Relaxed structures: Ti2GeSi

In Ti2GeSi at 8 GPa, every Ti atom was replaced by Co, Pd or Pt. Each began in the structure of Ti2GeSi, and the atoms and the lattice relaxed at 8 GPa within its symmetry.

Ti2GeSi (P4/mmm), at 8 GPa, relaxed in revTPSS (VASP):
{"group": "P4/mmm", "cell": {"a": 2.729, "c": 7.499}, "sites": [["Ge", "1d", 0.5, 0.5, 0.5], ["Si", "1c", 0.5, 0.5, 0], ["Ti", "2g", 0, 0, 0.2421]]}

Co2GeSi (P4/mmm), at 8 GPa, spin-polarized, relaxed in PBE (GPAW):
{"group": "P4/mmm", "cell": {"a": 2.734, "c": 6.034}, "sites": [["Co", "2g", 0, 0, 0.2253], ["Ge", "1d", 0.5, 0.5, 0.5], ["Si", "1c", 0.5, 0.5, 0]]}

Co2GeSi (P4/mmm), at 8 GPa, spin-polarized, relaxed in revTPSS (VASP):
{"group": "P4/mmm", "cell": {"a": 2.704, "c": 5.919}, "sites": [["Co", "2g", 0, 0, 0.2277], ["Ge", "1d", 0.5, 0.5, 0.5], ["Si", "1c", 0.5, 0.5, 0]]}

Pd2GeSi (P4/mmm), at 8 GPa, relaxed in PBE (GPAW):
{"group": "P4/mmm", "cell": {"a": 3.014, "c": 6.396}, "sites": [["Ge", "1d", 0.5, 0.5, 0.5], ["Pd", "2g", 0, 0, 0.2207], ["Si", "1c", 0.5, 0.5, 0]]}

Pd2GeSi (P4/mmm), at 8 GPa, relaxed in revTPSS (VASP):
{"group": "P4/mmm", "cell": {"a": 2.98, "c": 6.274}, "sites": [["Ge", "1d", 0.5, 0.5, 0.5], ["Pd", "2g", 0, 0, 0.2237], ["Si", "1c", 0.5, 0.5, 0]]}

Pt2GeSi (P4/mmm), at 8 GPa, relaxed in PBE (GPAW) (doubtful):
{"group": "P4/mmm", "cell": {"a": 2.996, "c": 6.659}, "sites": [["Ge", "1d", 0.5, 0.5, 0.5], ["Pt", "2g", 0, 0, 0.2154], ["Si", "1c", 0.5, 0.5, 0]]}

Pt2GeSi (P4/mmm), at 8 GPa, relaxed in revTPSS (VASP):
{"group": "P4/mmm", "cell": {"a": 2.977, "c": 6.469}, "sites": [["Ge", "1d", 0.5, 0.5, 0.5], ["Pt", "2g", 0, 0, 0.2192], ["Si", "1c", 0.5, 0.5, 0]]}
